Relaxed structures: CaMgSc2Zn4

Films of CaMgSc2Zn4 with (10-10) faces were cut to different thicknesses. Each has the bulk's composition, and bare surfaces. Indices refer to the conventional cell of the ordered crystal (R-3m). On the cubic axes of the simpler crystal in which Mg and Ca aren't told apart, (10-10) is of the type {211}. The in-plane lattice was held at the bulk's, and all atoms relaxed.

CaMgSc2Zn4 (R-3m), relaxed in r2SCAN+rVV10:
{"group": "R-3m", "cell": {"a": 4.735, "c": 23.602}, "sites": [["Ca", "3a", 0, 0, 0], ["Mg", "3b", 0, 0, 0.5], ["Sc", "6c", 0, 0, 0.246], ["Zn", "6c", 0, 0, 0.1258], ["Zn", "6c", 0, 0, 0.3807]]}

The (10-10) surface of CaMgSc2Zn4 (R-3m), 4.1 Å film, relaxed in r2SCAN:
24
Lattice="4.7536 0 0 0 23.7068 0 0 0 15.7212" pbc="T T F"
Ca 2.377 7.596 5.785
Zn 2.377 10.637 6.389
Zn 2.377 17.192 6.535
Zn 2.377 4.682 6.635
Mg 2.377 20.123 6.61
Sc 2.377 1.889 6.797
Sc 2.377 13.348 6.754
Zn 2.377 22.903 7.265
Sc 0 9.948 7.594
Zn 0 18.816 7.576
Zn 0 0.764 7.766
Mg 0 3.951 7.861
Ca 0 15.805 7.861
Zn 0 7.138 7.956
Zn 0 12.793 8.146
Sc 0 21.661 8.127
Zn 2.377 8.706 8.456
Sc 2.377 6.013 8.925
Sc 2.377 18.261 8.967
Zn 2.377 3.22 9.086
Mg 2.377 11.486 9.111
Zn 2.377 14.417 9.187
Zn 2.377 20.972 9.332
Ca 2.377 0.306 9.936

The (10-10) surface of CaMgSc2Zn4 (R-3m), 4.1 Å film, relaxed in PBEsol:
24
Lattice="4.713 0 0 0 23.5078 0 0 0 15.7212" pbc="T T F"
Ca 2.356 7.651 5.896
Zn 2.356 10.729 6.502
Zn 2.356 16.829 6.55
Mg 2.356 19.732 6.643
Zn 2.356 4.665 6.659
Sc 2.356 13.507 6.654
Sc 2.356 1.834 6.805
Zn 2.356 22.61 7.152
Sc 0 9.855 7.639
Zn 0 0.749 7.765
Zn 0 12.653 7.798
Mg 0 3.918 7.861
Ca 0 15.672 7.861
Zn 0 18.691 7.923
Zn 0 7.087 7.956
Sc 0 21.489 8.082
Zn 2.356 8.733 8.569
Sc 2.356 6.002 8.916
Zn 2.356 3.171 9.062
Mg 2.356 11.611 9.078
Sc 2.356 17.837 9.067
Zn 2.356 14.515 9.171
Zn 2.356 20.615 9.219
Ca 2.356 0.185 9.825

The (10-10) surface of CaMgSc2Zn4 (R-3m), 4.1 Å film, relaxed in r2SCAN+rVV10:
24
Lattice="4.7342 0 0 0 23.6102 0 0 0 15.7212" pbc="T T F"
Ca 2.367 7.56 5.771
Zn 2.367 10.592 6.395
Zn 2.367 17.122 6.542
Zn 2.367 4.673 6.644
Mg 2.367 20.044 6.606
Sc 2.367 13.3 6.744
Sc 2.367 1.889 6.774
Zn 2.367 22.822 7.281
Sc 0 9.899 7.595
Zn 0 18.741 7.578
Zn 0 0.78 7.782
Mg 0 3.935 7.861
Zn 0 7.09 7.939
Ca 0 15.74 7.861
Zn 0 12.74 8.143
Sc 0 21.581 8.127
Zn 2.367 8.658 8.441
Sc 2.367 5.981 8.947
Sc 2.367 18.181 8.977
Zn 2.367 3.197 9.078
Mg 2.367 11.436 9.115
Zn 2.367 14.358 9.179
Zn 2.367 20.888 9.326
Ca 2.367 0.31 9.95

The (10-10) surface of CaMgSc2Zn4 (R-3m), 5.4 Å film, relaxed in r2SCAN:
32
Lattice="4.7536 0 0 0 23.7068 0 0 0 17.0819" pbc="T T F"
Ca 2.377 8.559 5.854
Zn 2.377 17.924 5.91
Ca 0 15.822 6.411
Zn 2.377 5.062 6.573
Sc 2.377 12.926 6.596
Mg 0 3.637 6.659
Zn 0 11.322 6.724
Mg 2.377 20.53 6.938
Zn 0 6.585 6.984
Zn 0 18.951 7.169
Zn 2.377 23.302 7.784
Zn 2.377 10.662 7.979
Sc 2.377 2.564 8.296
Zn 0 0.943 8.395
Sc 0 9.039 8.374
Sc 2.377 17.74 8.519
Sc 0 21.771 8.562
Sc 2.377 6.765 8.708
Zn 2.377 14.862 8.687
Sc 0 13.24 8.786
Zn 0 5.143 9.103
Zn 0 16.209 9.298
Zn 2.377 20.561 9.913
Zn 2.377 9.219 10.098
Mg 0 18.981 10.144
Zn 2.377 4.483 10.358
Mg 2.377 12.168 10.423
Sc 0 2.879 10.486
Zn 0 10.743 10.509
Ca 2.377 23.689 10.671
Ca 0 7.245 11.228
Zn 0 21.587 11.172

The (10-10) surface of CaMgSc2Zn4 (R-3m), 5.4 Å film, relaxed in PBEsol:
32
Lattice="4.713 0 0 0 23.5078 0 0 0 17.0819" pbc="T T F"
Ca 2.356 8.501 5.884
Zn 2.356 17.747 5.931
Ca 0 15.668 6.442
Mg 0 3.55 6.629
Zn 2.356 5.022 6.602
Sc 2.356 12.837 6.609
Zn 0 11.222 6.735
Mg 2.356 20.359 6.932
Zn 0 6.522 6.985
Zn 0 18.763 7.191
Zn 2.356 23.122 7.774
Zn 2.356 10.595 8.004
Sc 2.356 2.562 8.303
Zn 0 0.941 8.381
Sc 0 8.95 8.369
Sc 2.356 17.589 8.523
Sc 0 21.591 8.559
Sc 2.356 6.722 8.713
Zn 2.356 14.731 8.701
Sc 0 13.11 8.779
Zn 0 5.077 9.078
Zn 0 16.058 9.308
Zn 2.356 20.417 9.891
Zn 2.356 9.15 10.097
Mg 0 18.821 10.15
Zn 2.356 4.45 10.347
Sc 0 2.835 10.473
Zn 0 10.65 10.48
Mg 2.356 12.121 10.453
Ca 2.356 0.004 10.64
Ca 0 7.171 11.198
Zn 0 21.433 11.151

The (10-10) surface of CaMgSc2Zn4 (R-3m), 5.4 Å film, relaxed in r2SCAN+rVV10:
32
Lattice="4.7342 0 0 0 23.6102 0 0 0 17.0819" pbc="T T F"
Ca 2.367 8.562 5.86
Zn 2.367 17.853 5.914
Ca 0 15.752 6.398
Sc 2.367 12.865 6.549
Mg 0 3.583 6.617
Zn 2.367 5.043 6.58
Zn 0 11.253 6.695
Mg 2.367 20.456 6.937
Zn 0 6.553 6.987
Zn 0 18.868 7.172
Zn 2.367 23.236 7.797
Zn 2.367 10.658 8.013
Sc 2.367 2.592 8.324
Zn 0 0.958 8.415
Sc 0 9.006 8.374
Sc 2.367 17.659 8.517
Sc 0 21.691 8.565
Sc 2.367 6.734 8.708
Zn 2.367 14.782 8.667
Sc 0 13.149 8.758
Zn 0 5.082 9.069
Zn 0 16.114 9.285
Zn 2.367 20.483 9.91
Zn 2.367 9.188 10.095
Mg 0 18.895 10.145
Zn 2.367 4.488 10.387
Sc 0 2.875 10.533
Zn 0 10.697 10.502
Mg 2.367 12.157 10.465
Ca 2.367 23.598 10.684
Ca 0 7.178 11.222
Zn 0 21.498 11.168

The (10-10) surface of CaMgSc2Zn4 (R-3m), 6.8 Å film, relaxed in r2SCAN:
40
Lattice="4.7536 0 0 0 23.7068 0 0 0 18.4425" pbc="T T F"
Ca 2.377 7.798 6.245
Zn 2.377 17.046 6.352
Sc 2.377 2.005 6.598
Mg 2.377 19.884 6.646
Zn 2.377 22.765 6.575
Sc 2.377 13.668 6.721
Zn 2.377 4.808 6.814
Zn 2.377 10.829 6.835
Zn 0 0.769 7.433
Zn 0 12.602 7.541
Ca 0 15.813 7.497
Mg 0 3.865 7.743
Zn 0 6.825 8.046
Zn 0 18.861 7.953
Sc 0 21.695 8.015
Sc 0 9.897 8.165
Zn 2.377 8.794 9.138
Sc 2.377 17.788 9.114
Ca 2.377 0 9.221
Zn 2.377 3.092 9.156
Mg 2.377 11.853 9.221
Sc 2.377 5.919 9.329
Zn 2.377 14.912 9.305
Zn 2.377 20.615 9.286
Sc 0 13.81 10.277
Sc 0 2.012 10.427
Zn 0 16.881 10.396
Zn 0 4.846 10.489
Mg 0 19.841 10.699
Ca 0 7.894 10.946
Zn 0 11.105 10.901
Zn 0 22.937 11.009
Zn 2.377 12.878 11.607
Zn 2.377 18.898 11.628
Sc 2.377 10.039 11.721
Mg 2.377 3.823 11.797
Sc 2.377 21.702 11.845
Zn 2.377 0.942 11.868
Zn 2.377 6.661 12.09
Ca 2.377 15.908 12.198

The (10-10) surface of CaMgSc2Zn4 (R-3m), 6.8 Å film, relaxed in PBEsol:
40
Lattice="4.713 0 0 0 23.5078 0 0 0 18.4425" pbc="T T F"
Ca 2.356 7.748 6.265
Zn 2.356 16.901 6.393
Sc 2.356 1.993 6.613
Mg 2.356 19.722 6.646
Zn 2.356 22.589 6.597
Sc 2.356 13.568 6.739
Zn 2.356 4.785 6.825
Zn 2.356 10.753 6.837
Zn 0 0.77 7.453
Ca 0 15.678 7.533
Zn 0 12.502 7.575
Mg 0 3.819 7.75
Zn 0 6.771 8.044
Zn 0 18.7 7.966
Sc 0 21.512 8.021
Sc 0 9.807 8.159
Zn 2.356 8.719 9.136
Sc 2.356 17.634 9.117
Ca 2.356 0 9.221
Zn 2.356 3.063 9.161
Mg 2.356 11.754 9.221
Sc 2.356 5.874 9.325
Zn 2.356 14.789 9.306
Zn 2.356 20.445 9.281
Sc 0 13.7 10.283
Sc 0 1.996 10.421
Zn 0 16.737 10.399
Zn 0 4.808 10.477
Mg 0 19.689 10.692
Ca 0 7.83 10.909
Zn 0 11.006 10.868
Zn 0 22.738 10.99
Zn 2.356 12.755 11.606
Zn 2.356 18.722 11.617
Sc 2.356 9.94 11.703
Zn 2.356 0.919 11.845
Mg 2.356 3.786 11.796
Sc 2.356 21.515 11.829
Zn 2.356 6.607 12.05
Ca 2.356 15.76 12.177

The (10-10) surface of CaMgSc2Zn4 (R-3m), 6.8 Å film, relaxed in r2SCAN+rVV10:
40
Lattice="4.7342 0 0 0 23.6102 0 0 0 18.4425" pbc="T T F"
Ca 2.367 7.772 6.236
Zn 2.367 16.979 6.357
Sc 2.367 2.004 6.599
Mg 2.367 19.809 6.638
Zn 2.367 22.681 6.582
Sc 2.367 13.62 6.721
Zn 2.367 4.801 6.823
Zn 2.367 10.789 6.841
Zn 0 0.773 7.442
Ca 0 15.751 7.499
Zn 0 12.551 7.553
Mg 0 3.855 7.753
Zn 0 18.785 7.952
Sc 0 21.613 8.018
Zn 0 6.805 8.051
Sc 0 9.852 8.166
Zn 2.367 8.754 9.135
Sc 2.367 17.714 9.109
Ca 2.367 0 9.221
Zn 2.367 3.08 9.163
Mg 2.367 11.805 9.221
Sc 2.367 5.897 9.333
Zn 2.367 14.857 9.308
Zn 2.367 20.53 9.28
Sc 0 13.758 10.277
Sc 0 1.998 10.424
Zn 0 16.805 10.392
Zn 0 4.826 10.49
Mg 0 19.755 10.69
Ca 0 7.859 10.944
Zn 0 11.059 10.889
Zn 0 22.838 11
Zn 2.367 12.821 11.601
Zn 2.367 18.809 11.619
Sc 2.367 9.991 11.721
Mg 2.367 3.802 11.805
Sc 2.367 21.606 11.844
Zn 2.367 0.93 11.861
Zn 2.367 6.631 12.085
Ca 2.367 15.839 12.207
